Crystal record: TlCu2NbS4 (Ama2)

TlCu2NbS4 was modelled from KCu2NbS4 (Ama2) by replacing K by Tl.

The geometry is from HSE06 (our DFT code, 420 eV cutoff) under symmetry constraints. Values from r2SCAN (our DFT code), r2SCAN+SOC (our DFT code) and the machine-learned potential SevenNet-0 follow a separate relaxation.

Computing times, on virtual CPUs of a shared AMD EPYC server
Method | k-points | One run
HSE06 (our DFT code) | 2×3×3 | 1.8 min on 2 CPUs
r2SCAN (our DFT code) | 4×5×5 | 3.5 min on 1 CPU
r2SCAN+SOC (our DFT code) | 4×5×5 | 76 s on 8 CPUs
r2SCANh (VASP) | 2×3×3 | not given
SevenNet-0 | n/a | under 1 s on 1 CPU
One run is the wall time to compute the 16-atom cell from scratch, at fixed geometry with those k-points, plus any analysis of its bands, orbitals and charges, which differs between methods. Semilocal runs correct the energies, forces and stresses of HSE06 (our DFT code) for a coarse k-mesh, and a single run's time leaves them out.

The formation energy's elemental references include the S8 molecule. The HSE06 k-mesh is coarse, which can put its gap about 0.05 eV off.

The crystal is orthorhombic (Ama2). Its primitive cell in fractional coordinates:
a, b, c = 7.571, 9.922, 9.922 Å; α, β, γ = 147.24°, 90°, 90°
S 0.25 0.7828 0.1861
S 0.75 0.1861 0.7828
S 0.25 0.9936 0.0082
S 0.75 0.0082 0.9936
S 0.9944 0.577 0.3704
S 0.0056 0.3704 0.577
S 0.5056 0.577 0.3704
S 0.4944 0.3704 0.577
Tl 0.25 0.2746 0.915
Tl 0.75 0.915 0.2746
Cu 0 0.2495 0.2495
Cu 0.5 0.2495 0.2495
Cu 0.25 0.6308 0.8371
Cu 0.75 0.8371 0.6308
Nb 0.25 0.125 0.3406
Nb 0.75 0.3406 0.125

Tl has 3 S at 3.14 to 3.22 Å.

Band gap (eV): HSE06 gives 2.64, r2SCAN gives 1.77, r2SCAN+SOC gives 1.66
Formation energy (eV/atom): HSE06 gives −0.750, r2SCAN gives −0.774, r2SCAN+SOC gives −0.751, SevenNet-0 gives −0.630
Volume per atom (Å³): HSE06 gives 25.21, r2SCAN gives 23.40, r2SCAN+SOC gives 23.45, SevenNet-0 gives 25.47

At 0 K, HSE06 finds a vibration that is very soft or unstable.